Hf3GeC2 (P63/mmc)

Hf3GeC2 was built from Hf3GaC2 (P63/mmc) by replacing Ga by Ge.

How was it computed?
The geometry is from r2SCAN (VASP, 520 eV cutoff) under symmetry constraints. Values from the machine-learned potential PET-MAD-S 1.6 and BEEF-vdW (VASP) follow a separate relaxation.

Computing times, on virtual CPUs of a shared Intel Xeon server
Method | k-points | One run
r2SCAN (VASP) | 10×10×2 | 2.6 min on 4 CPUs
BEEF-vdW (VASP) | 10×10×2 | 4.9 min on 2 CPUs
PET-MAD-S 1.6 | n/a | under 1 s on 1 CPU
One run is the wall time to compute the 12-atom cell from scratch, at fixed geometry with those k-points, plus any analysis of its bands, orbitals and charges, which differs between methods.

The formation energy's elemental references include diamond-cubic C. BEEF-vdW is a GGA with nonlocal correlation for dispersion forces, fitted with surface chemistry in mind. The density of states is a broadened average over interpolated bands, and can be 20% or more from the value at the Fermi level itself.

What does the calculation predict?
Formation energy (eV/atom): r2SCAN gives −1.051, PET-MAD-S 1.6 gives −1.020, BEEF-vdW gives −0.917
Volume per atom (Å³): r2SCAN gives 14.68, PET-MAD-S 1.6 gives 14.71, BEEF-vdW gives 14.89
Bulk modulus (GPa): PET-MAD-S 1.6 gives 176
Density of states within 0.4 eV of E_F (states/eV per atom): r2SCAN gives 0.26, BEEF-vdW gives 0.27

It has no band gap in r2SCAN, and the states at the Fermi level are mainly Hf d.

What is known of its stability?
At 0 K, PET-MAD-S 1.6 finds no imaginary vibration in a supercell of 48 atoms.

Where are the atoms?
The crystal is hexagonal (P63/mmc). Its primitive cell in fractional coordinates:
a, b, c = 3.3, 3.3, 18.675 Å; α, β, γ = 90°, 90°, 120°
C 0.3333 0.6667 0.5735
C 0.6667 0.3333 0.4265
C 0.6667 0.3333 0.0735
C 0.3333 0.6667 0.9265
Ge 0 0 0.25
Ge 0 0 0.75
Hf 0 0 0
Hf 0 0 0.5
Hf 0.3333 0.6667 0.1365
Hf 0.6667 0.3333 0.8635
Hf 0.6667 0.3333 0.6365
Hf 0.3333 0.6667 0.3635